Relaxed structures: AlFe3

Films of AlFe3 with (111) faces were cut to different thicknesses. Each has the bulk's composition, and bare surfaces. The in-plane lattice was held at the bulk's, and all atoms relaxed.

The (111) surface of AlFe3 (Pm-3m), 4.2 Å film, spin-polarized, relaxed in PBEsol:
8
Lattice="5.0896 0 0 -2.5448 4.4077 0 0 0 15.0778" pbc="T T F"
Al 3.817 0.735 6.215
Fe 1.272 0.711 6.636
Fe -0.021 2.95 6.636
Fe 2.565 2.95 6.636
Fe -0.021 1.457 8.442
Fe 2.565 1.457 8.442
Fe 1.272 3.697 8.442
Al -1.272 3.673 8.863

The (111) surface of AlFe3 (Pm-3m), 6.2 Å film, spin-polarized, relaxed in PBEsol:
12
Lattice="5.0896 0 0 -2.5448 4.4077 0 0 0 17.1557" pbc="T T F"
Al 3.817 0.735 6.332
Fe 1.272 0.771 6.599
Fe 0.031 2.92 6.599
Fe 2.513 2.92 6.599
Fe 0 1.469 8.578
Fe 2.545 1.469 8.578
Al -1.272 3.673 8.578
Fe 1.272 3.673 8.578
Fe 2.576 0.018 10.557
Fe 5.058 0.018 10.557
Fe 3.817 2.168 10.557
Al 1.272 2.204 10.824

The (111) surface of AlFe3 (Pm-3m), 8.3 Å film, spin-polarized, relaxed in PBEsol:
16
Lattice="5.0896 0 0 -2.5448 4.4077 0 0 0 19.2335" pbc="T T F"
Al 3.817 0.735 6.302
Fe 1.272 0.757 6.61
Fe 0.02 2.927 6.61
Fe 2.525 2.927 6.61
Fe -0.02 1.458 8.565
Fe 2.565 1.458 8.565
Al -1.272 3.673 8.637
Fe 1.272 3.696 8.565
Al 1.272 2.204 10.596
Fe 2.565 0.012 10.669
Fe 5.069 0.012 10.669
Fe 3.817 2.18 10.669
Fe 1.272 0.712 12.624
Fe -0.02 2.95 12.624
Fe 2.564 2.95 12.624
Al 3.817 0.735 12.931

The (111) surface of AlFe3 (Pm-3m), 10.4 Å film, spin-polarized, relaxed in PBEsol:
20
Lattice="5.0896 0 0 -2.5448 4.4077 0 0 0 21.3113" pbc="T T F"
Al 3.817 0.735 6.32
Fe 1.272 0.762 6.605
Fe 0.024 2.925 6.605
Fe 2.521 2.925 6.605
Fe -0.015 1.461 8.577
Fe 2.559 1.461 8.577
Al -1.272 3.673 8.61
Fe 1.272 3.69 8.577
Fe 0 0 10.656
Fe 2.545 0 10.656
Fe -1.272 2.204 10.656
Al 1.272 2.204 10.656
Fe 1.272 0.718 12.735
Al 3.817 0.735 12.702
Fe -0.015 2.947 12.735
Fe 2.559 2.947 12.735
Fe 0.024 1.483 14.706
Fe 2.521 1.483 14.706
Fe 1.272 3.645 14.706
Al -1.272 3.673 14.991
